Relaxed structures: Hf3Zr3GaBi2

One point defect at a time was put into Hf3Zr3GaBi2: Zr vacancy; Hf-on-Zr antisite; Bi vacancy. The perfect cell has 27 atoms. Its lattice was held, and the atoms relaxed.

Hf3Zr3GaBi2 (P-62m), relaxed in r2SCAN+rVV10:
{"group": "P-62m", "cell": {"a": 7.608, "c": 3.966}, "sites": [["Bi", "2d", "1/3", "2/3", 0.5], ["Ga", "1a", 0, 0, 0], ["Hf", "3g", 0, 0.7637, 0.5], ["Zr", "3f", 0, 0.3947, 0]]}

A neutral Zr vacancy in Hf3Zr3GaBi2 (P-62m), 27-atom cell, relaxed in r2SCAN:
26
Lattice="7.6308 0 3.9871 -3.8154 6.6085 3.9871 -3.8154 -6.6085 3.9871" pbc="T T T"
Zr -1.524 -2.609 2
Ga 0.028 -0.048 1.998
Zr 3.022 0.015 2
Hf -1.815 -0.028 3.936
Hf 0.932 1.557 3.936
Hf -2.912 -5.06 4.03
Hf 0.904 -1.566 4.021
Hf 5.838 -0.008 4.03
Hf -2.916 5.05 3.957
Bi -3.849 -2.259 4.079
Bi 3.881 2.204 4.079
Zr 2.3 -3.984 5.988
Zr -1.44 -2.601 6
Zr 2.973 -0.054 6
Zr -4.639 0.044 5.957
Ga -0.03 0.051 5.959
Zr -1.515 2.624 5.975
Zr 2.282 4.039 5.957
Bi -3.849 -2.241 7.894
Bi 3.865 2.213 7.894
Hf 0.887 -1.536 7.966
Hf -1.808 0.001 7.981
Hf 0.903 1.566 7.981
Bi -3.816 2.208 7.967
Bi -0.004 4.409 7.967
Ga -0.01 0.017 9.98

A neutral Zr vacancy in Hf3Zr3GaBi2 (P-62m), 27-atom cell, relaxed in PBEsol:
26
Lattice="7.594 0 3.9153 -3.797 6.5766 3.9153 -3.797 -6.5766 3.9153" pbc="T T T"
Zr -1.519 -2.602 1.965
Ga 0.038 -0.065 1.968
Zr 3.013 0.015 1.965
Bi -0.003 -4.381 3.91
Bi 3.796 -2.188 3.91
Hf -1.823 -0.031 3.863
Hf 0.938 1.563 3.863
Hf -2.896 5.016 3.874
Hf -2.891 -5.028 3.964
Bi -3.838 -2.256 4.022
Hf 0.911 -1.578 3.962
Hf 5.8 -0.01 3.964
Bi 3.873 2.195 4.022
Zr -4.617 0.054 5.844
Ga -0.034 0.058 5.848
Zr 2.261 4.025 5.844
Zr 2.289 -3.964 5.88
Zr -1.43 -2.59 5.895
Zr 2.958 -0.056 5.895
Zr -1.509 2.614 5.868
Bi -3.84 -2.236 7.737
Bi 3.857 2.207 7.737
Hf 0.888 -1.538 7.818
Hf -1.818 0 7.832
Hf 0.909 1.575 7.832
Ga -0.017 0.029 9.796

A neutral Zr vacancy in Hf3Zr3GaBi2 (P-62m), 27-atom cell, relaxed in r2SCAN+rVV10:
26
Lattice="7.6081 0 3.9662 -3.804 6.5888 3.9662 -3.804 -6.5888 3.9662" pbc="T T T"
Zr -1.522 -2.607 1.989
Ga 0.029 -0.051 1.988
Zr 3.019 0.014 1.989
Hf -1.814 -0.027 3.914
Hf 0.93 1.558 3.914
Hf -2.905 5.031 3.933
Hf -2.902 -5.04 4.012
Hf 0.905 -1.567 4.001
Hf 5.816 -0.007 4.012
Bi -3.84 -2.254 4.063
Bi 3.872 2.198 4.063
Zr -4.62 0.047 5.924
Ga -0.029 0.051 5.927
Zr -1.512 2.62 5.942
Zr 2.27 4.024 5.924
Zr 2.291 -3.968 5.958
Zr -1.436 -2.597 5.969
Zr 2.967 -0.055 5.969
Bi -3.841 -2.236 7.846
Bi 3.857 2.208 7.846
Hf 0.887 -1.536 7.927
Hf -1.808 0.001 7.938
Hf 0.903 1.566 7.938
Bi -3.805 2.201 7.926
Bi -0.003 4.395 7.926
Ga -0.012 0.021 9.927

A neutral Hf-on-Zr antisite in Hf3Zr3GaBi2 (P-62m), 27-atom cell, relaxed in r2SCAN:
27
Lattice="7.6308 0 3.9871 -3.8154 6.6085 3.9871 -3.8154 -6.6085 3.9871" pbc="T T T"
Zr -1.504 -2.603 1.994
Ga 0.005 -0.009 1.993
Zr 3.007 0.001 1.994
Hf -1.487 2.576 1.994
Hf -2.921 -5.048 3.993
Bi 0 -4.405 3.987
Bi -3.818 -2.204 3.995
Bi 3.815 -2.202 3.987
Hf 0.899 -1.557 3.989
Hf -1.799 0.004 3.982
Hf 5.832 0.005 3.993
Hf 0.896 1.56 3.982
Bi 3.818 2.205 3.995
Hf -2.916 5.052 3.98
Zr 2.311 -4.003 5.984
Zr -1.501 -2.605 5.982
Zr -4.626 0.003 5.979
Ga 0 0.001 5.98
Zr 3.007 -0.003 5.982
Zr -1.504 2.605 5.977
Zr 2.31 4.008 5.979
Bi -3.82 -2.203 7.967
Hf 0.899 -1.556 7.98
Hf -1.799 0 7.973
Hf 0.899 1.558 7.973
Bi 3.818 2.207 7.967
Ga -0.004 0.006 9.969

A neutral Hf-on-Zr antisite in Hf3Zr3GaBi2 (P-62m), 27-atom cell, relaxed in PBEsol:
27
Lattice="7.594 0 3.9153 -3.797 6.5766 3.9153 -3.797 -6.5766 3.9153" pbc="T T T"
Zr -1.498 -2.593 1.958
Ga 0.006 -0.011 1.957
Zr 2.994 0 1.958
Hf -1.482 2.567 1.958
Hf -2.898 -5.009 3.921
Bi 0 -4.384 3.915
Bi -3.799 -2.192 3.922
Bi 3.797 -2.192 3.915
Hf 0.903 -1.564 3.919
Hf -1.806 0.004 3.91
Hf 5.787 0.005 3.921
Hf 0.899 1.566 3.91
Bi 3.798 2.194 3.922
Hf -2.894 5.012 3.907
Zr 2.299 -3.982 5.877
Zr -1.495 -2.594 5.874
Zr -4.601 0.003 5.871
Ga -0.001 0.001 5.872
Zr 2.994 -0.002 5.874
Zr -1.498 2.594 5.869
Zr 2.298 3.986 5.871
Bi -3.8 -2.191 7.825
Hf 0.902 -1.563 7.836
Hf -1.806 0.001 7.83
Hf 0.902 1.565 7.83
Bi 3.798 2.195 7.825
Ga -0.003 0.006 9.79

A neutral Hf-on-Zr antisite in Hf3Zr3GaBi2 (P-62m), 27-atom cell, relaxed in r2SCAN+rVV10:
27
Lattice="7.6081 0 3.9662 -3.804 6.5888 3.9662 -3.804 -6.5888 3.9662" pbc="T T T"
Zr -1.502 -2.6 1.984
Ga 0.005 -0.008 1.982
Zr 3.003 0.001 1.984
Hf -1.486 2.574 1.983
Hf -2.909 -5.029 3.972
Bi 0 -4.392 3.966
Bi -3.807 -2.197 3.974
Bi 3.804 -2.196 3.966
Hf 0.899 -1.557 3.968
Hf -1.798 0.004 3.961
Hf 5.809 0.005 3.972
Hf 0.896 1.559 3.961
Bi 3.807 2.198 3.974
Hf -2.905 5.032 3.959
Zr -4.607 0.003 5.947
Ga 0 0.001 5.949
Zr -1.502 2.601 5.946
Zr 2.301 3.991 5.947
Zr 2.302 -3.987 5.953
Zr -1.499 -2.602 5.951
Zr 3.003 -0.003 5.951
Bi -3.809 -2.197 7.926
Hf 0.898 -1.556 7.938
Hf -1.799 0 7.931
Hf 0.899 1.558 7.931
Bi 3.807 2.2 7.926
Ga -0.004 0.006 9.917

A neutral Bi vacancy in Hf3Zr3GaBi2 (P-62m), 27-atom cell, relaxed in r2SCAN:
{"group": "R3", "cell": {"a": 13.217, "c": 11.961}, "sites": [["Bi", "3a", 0, 0, 0.0025], ["Bi", "3a", 0, 0, 0.6638], ["Bi", "9b", 0.0017, 0.6669, 0.3332], ["Ga", "9b", 0.0034, 0.3346, 0.1668], ["Hf", "9b", 0.0738, 0.2433, 0.3336], ["Hf", "9b", 0.0767, 0.2543, 0.6681], ["Hf", "9b", 0.0773, 0.4907, 0.6653], ["Zr", "9b", 0.2004, 0.7352, 0.1665], ["Zr", "9b", 0.2015, 0.7363, 0.8332], ["Zr", "9b", 0.2019, 0.7381, 0.5]]}

A neutral Bi vacancy in Hf3Zr3GaBi2 (P-62m), 27-atom cell, relaxed in PBEsol:
{"group": "R3", "cell": {"a": 13.153, "c": 11.746}, "sites": [["Bi", "3a", 0, 0, 0.3306], ["Bi", "3a", 0, 0, 0.6685], ["Bi", "9b", 0.0017, 0.6673, 0.9999], ["Ga", "9b", 0.0047, 0.3353, 0.8336], ["Hf", "9b", 0.073, 0.2395, 0.0003], ["Hf", "9b", 0.0775, 0.2538, 0.3355], ["Hf", "9b", 0.0781, 0.4919, 0.3314], ["Zr", "9b", 0.2003, 0.7351, 0.8339], ["Zr", "9b", 0.2013, 0.1319, 0.8326], ["Zr", "9b", 0.2018, 0.7384, 0.1665]]}

A neutral Bi vacancy in Hf3Zr3GaBi2 (P-62m), 27-atom cell, relaxed in r2SCAN+rVV10:
{"group": "R3", "cell": {"a": 13.178, "c": 11.899}, "sites": [["Bi", "3a", 0, 0, 0.0022], ["Bi", "3a", 0, 0, 0.6639], ["Bi", "9b", 0.0017, 0.6669, 0.3332], ["Ga", "9b", 0.0037, 0.3348, 0.1669], ["Hf", "9b", 0.0738, 0.2425, 0.3336], ["Hf", "9b", 0.0769, 0.2541, 0.6683], ["Hf", "9b", 0.0776, 0.4911, 0.6652], ["Zr", "9b", 0.2003, 0.7348, 0.1666], ["Zr", "9b", 0.2011, 0.1319, 0.1665], ["Zr", "9b", 0.2017, 0.7377, 0.5]]}
